Relaxed structures: HfSiS

In HfSiS, every Hf atom was replaced by Zr or Sn. Each began in the structure of HfSiS, and the atoms and the lattice relaxed within its symmetry.

HfSiS (P4/nmm), relaxed in PBE (VASP):
{"group": "P4/nmm", "origin": 2, "cell": {"a": 3.536, "c": 8.005}, "sites": [["Hf", "2c", 0.25, 0.25, 0.7312], ["S", "2c", 0.25, 0.25, 0.3802], ["Si", "2a", 0.25, 0.75, 0]]}

HfSiS (P4/nmm), relaxed in r2SCAN (our DFT code):
{"group": "P4/nmm", "origin": 2, "cell": {"a": 3.531, "c": 7.998}, "sites": [["Hf", "2c", 0.25, 0.25, 0.732], ["S", "2c", 0.25, 0.25, 0.3792], ["Si", "2a", 0.25, 0.75, 0]]}

SnSiS (P4/nmm), unstable to distortion according to a learned potential, relaxed in PBEsol (our DFT code):
{"group": "P4/nmm", "origin": 2, "cell": {"a": 3.51, "c": 9.709}, "sites": [["S", "2c", 0.25, 0.25, 0.3717], ["Si", "2a", 0.25, 0.75, 0], ["Sn", "2c", 0.25, 0.25, 0.7388]]}

SnSiS (P4/nmm), unstable to distortion according to a learned potential, relaxed in PBE (VASP) (doubtful: it relaxed to a cell whose proportions differ from the given one's by over 8%):
{"group": "P4/nmm", "origin": 2, "cell": {"a": 3.538, "c": 10.755}, "sites": [["S", "2c", 0.25, 0.25, 0.3426], ["Si", "2a", 0.25, 0.75, 0], ["Sn", "2c", 0.25, 0.25, 0.7587]]}

SnSiS (P4/nmm), unstable to distortion according to a learned potential, relaxed in r2SCAN (our DFT code):
{"group": "P4/nmm", "origin": 2, "cell": {"a": 3.522, "c": 10.185}, "sites": [["S", "2c", 0.25, 0.25, 0.3577], ["Si", "2a", 0.25, 0.75, 0], ["Sn", "2c", 0.25, 0.25, 0.7469]]}
